NbCoPdSi2 (I-4m2)

This crystal was built from NbNi2Si2 (I4/mmm) by replacing 50% of the Ni by Co in an ordered pattern, then replacing Ni by Pd.

We optimised the atoms and lattice with plane-wave r2SCAN in our DFT code, keeping the symmetry. For comparison we relaxed it with the hybrid HSE06 (our DFT code), PBEsol (our DFT code) and the machine-learned potential PET-OMat-S.

Computing times, on virtual CPUs of a shared AMD EPYC server
Method | k-points | One run
r2SCAN (our DFT code) | 10×10×10 | 96 s on 1 CPU
PBEsol (our DFT code) | 10×10×10 | 60 s on 1 CPU
r2SCAN+SOC (VASP) | 10×10×10 | not given
r2SCAN+rVV10 (VASP) | 10×10×10 | not given
TM (VASP) | 10×10×10 | not given
HSE12 (our DFT code) | 8×8×8 | 81 s on 6 CPUs
HSE06 (our DFT code) | 8×8×8 | 74 s on 6 CPUs
PET-OMat-S | n/a | under 1 s on 1 CPU
One run is the wall time to compute the 5-atom cell from scratch, at fixed geometry with those k-points, plus any analysis of its bands, orbitals and charges, which differs between methods.

r2SCAN tends to overstate a metal's moments. HSE06 tends to make a metal's bands too wide and its moments too large, so a GGA is often nearer to measurement. The density of states is a broadened average over interpolated bands, and can be 20% or more from the value at the Fermi level itself. The spins were started parallel, and another order may lie lower.

The crystal is tetragonal, I-4m2 (No. 119), with a = 3.717 Å, c = 10.105 Å. Its sites are Si 4e (0, 0, 0.3867); Co 2d (1/2, 0, 1/4); Pd 2c (0, 1/2, 1/4); Nb 2a (0, 0, 0).

Property | Method and value
Formation energy (eV/atom) | r2SCAN gives −0.429, PBEsol gives −0.521, PET-OMat-S gives −0.457
Spin moment per atom (μB) | r2SCAN gives 0.24, HSE06 gives 0.41, PBEsol gives 0.05
Volume per atom (Å³) | r2SCAN gives 13.96, PBEsol gives 13.67, PET-OMat-S gives 14.11
Bulk modulus (GPa) | PBEsol gives 205, PET-OMat-S gives 183
Density of states at E_F (states/eV per atom) | r2SCAN gives 0.45, HSE06 gives 0.16, PBEsol gives 0.66
Shear modulus (GPa) | PBEsol gives 79, PET-OMat-S gives 73
Debye temperature from elasticity (K) | PBEsol gives 448, PET-OMat-S gives 435
Highest phonon at Γ (cm⁻¹) | r2SCAN gives 554, PBEsol gives 558, PET-OMat-S gives 531

It has no band gap in r2SCAN, and the states at the Fermi level are mainly Nb d and Co d. It has none in HSE12 or HSE06 either.

At 0 K, r2SCAN finds no imaginary vibration at the zone centre.